Relaxed structures: ZrAuIn

In ZrAuIn, a fraction x of the Au atoms was replaced by Cu. Every composition used one cell of 12 atoms with 4 of these sites, and the atoms and the lattice relaxed.

Zr4CuAu3In4 (P-43m), relaxed in PBEsol (GPAW):
{"group": "P-43m", "cell": {"a": 6.353}, "sites": [["Au", "3c", 0, 0.5, 0.5], ["Cu", "1a", 0, 0, 0], ["In", "4e", 0.2434, 0.2434, 0.2434], ["Zr", "4e", 0.2458, 0.2458, 0.7542]]}

Zr2CuAuIn2 (P-4m2), relaxed in r2SCAN (VASP):
{"group": "P-4m2", "cell": {"a": 4.472, "c": 6.388}, "sites": [["Au", "1a", 0, 0, 0], ["Cu", "1c", 0.5, 0.5, 0.5], ["In", "2g", 0, 0.5, 0.7372], ["Zr", "2g", 0, 0.5, 0.2582]]}

Zr2CuAuIn2 (P-4m2), relaxed in PBEsol (GPAW):
{"group": "P-4m2", "cell": {"a": 4.429, "c": 6.337}, "sites": [["Au", "1a", 0, 0, 0], ["Cu", "1c", 0.5, 0.5, 0.5], ["In", "2g", 0, 0.5, 0.7368], ["Zr", "2g", 0, 0.5, 0.2591]]}

Zr4Cu3AuIn4 (P-43m), relaxed in PBEsol (GPAW):
{"group": "P-43m", "cell": {"a": 6.22}, "sites": [["Au", "1b", 0.5, 0.5, 0.5], ["Cu", "3d", 0, 0, 0.5], ["In", "4e", 0.244, 0.244, 0.756], ["Zr", "4e", 0.2452, 0.2452, 0.2452]]}

ZrCuIn (F-43m), relaxed in PBEsol (GPAW):
{"group": "F-43m", "cell": {"a": 6.144}, "sites": [["Cu", "4c", 0.25, 0.25, 0.25], ["In", "4b", 0, 0, 0.5], ["Zr", "4a", 0, 0, 0]]}
